Computed properties of TiIrBi (F-43m)

The starting structure is a calculated one from the Alexandria database (agm002244936).

The geometry is from r2SCAN (VASP, 450 eV cutoff) under symmetry constraints. Single-point runs followed with the hybrid HSE06 (VASP). Values from PBEsol (VASP) follow a separate relaxation.

Computing times, on virtual CPUs of a shared AMD EPYC server
Method | k-points | One run
r2SCAN (VASP) | 8×8×8 | not given
PBEsol (VASP) | 8×8×8 | not given
SCAN (GPAW) | 8×8×8 | 64 s on 4 CPUs
MGGAC (VASP) | 8×8×8 | not given
DSH (VASP) | 5×5×5 | not given
HSE06 (VASP) | 5×5×5 | not given
RPA@r2SCAN (VASP) | n/a | not given
PBEsol+DMFT (w2dynamics) | 16×16×16 | not given
One run is the wall time to compute the 3-atom cell from scratch, at fixed geometry with those k-points, plus any analysis of its bands, orbitals and charges, which differs between methods. One run of DSH (VASP) leaves out the run for its permittivity. The RPA's time for a cell covers about twenty starts of its program, on the primitive cell and several k-meshes, which count as one run. DMFT's k-points and times are for primitive cells, which can have fewer atoms, and one run covers its bands and all the iterations of its loop.

Spin-orbit coupling is left out of the properties listed below, though the crystal holds Bi and Ir. For the thermal conductivity, force constants were fitted to randomly displaced supercells, with k-meshes of their own, for the phonons' Boltzmann equation with three-phonon, four-phonon and isotope scattering. The crystal is perfect, ordered and at its 0 K volume, and conduction and scattering by electrons are left out. With r2SCAN or PBEsol, half of about 90 measured crystals came within a fifth and nine in ten within a factor of 2, not counting the softest and most anharmonic, for which no value is given. Where no program gave Born charges under r2SCAN, PBEsol's were used, which in eleven tests changed a value by up to 4%. A learned potential lacks long-range dipole forces, and is typically 10 to 25% from DFT.

Band gap (eV): r2SCAN gives 0.91, HSE06 gives 1.30, PBEsol gives 0.74
Formation energy (eV/atom): r2SCAN gives −0.576, PBEsol gives −0.454
Volume per atom (Å³): r2SCAN gives 20.56, PBEsol gives 20.20
Mean lattice thermal conductivity at 300 K (W/(m K)): r2SCAN gives 12.1
Bulk modulus (GPa): PBEsol gives 152

In r2SCAN the valence edge is mainly Ti d. Dynamical mean-field theory (PBEsol+DMFT in w2dynamics; U = 3.7 eV and J = 0.57 eV on Ti d) describes the paramagnet at 600 K. Such results depend on U and J, and a gap is typically 0.6 eV off. The paramagnet is an insulator, whose states are 55% Ti d just below the gap and 77% just above. It has a gap of about 0.6 eV and no large unscreened d moment.

At 0 K, r2SCAN finds no imaginary vibration at the zone centre. The RPA's numerical error is about 5 meV per atom in a crystal with a clear gap and 15 in one without, or at times three times that, so it doesn't resolve smaller differences. In RPA@r2SCAN (VASP), at the r2SCAN geometry, this crystal's formation energy from the elements is −0.513 eV/atom.

The crystal is cubic (F-43m). Its primitive cell in POSCAR format:
TiIrBi
1.0
0 3.1361 3.1361
3.1361 0 3.1361
3.1361 3.1361 0
Ti Ir Bi
1 1 1
Direct
0 0 0
0.75 0.75 0.75
0.5 0.5 0.5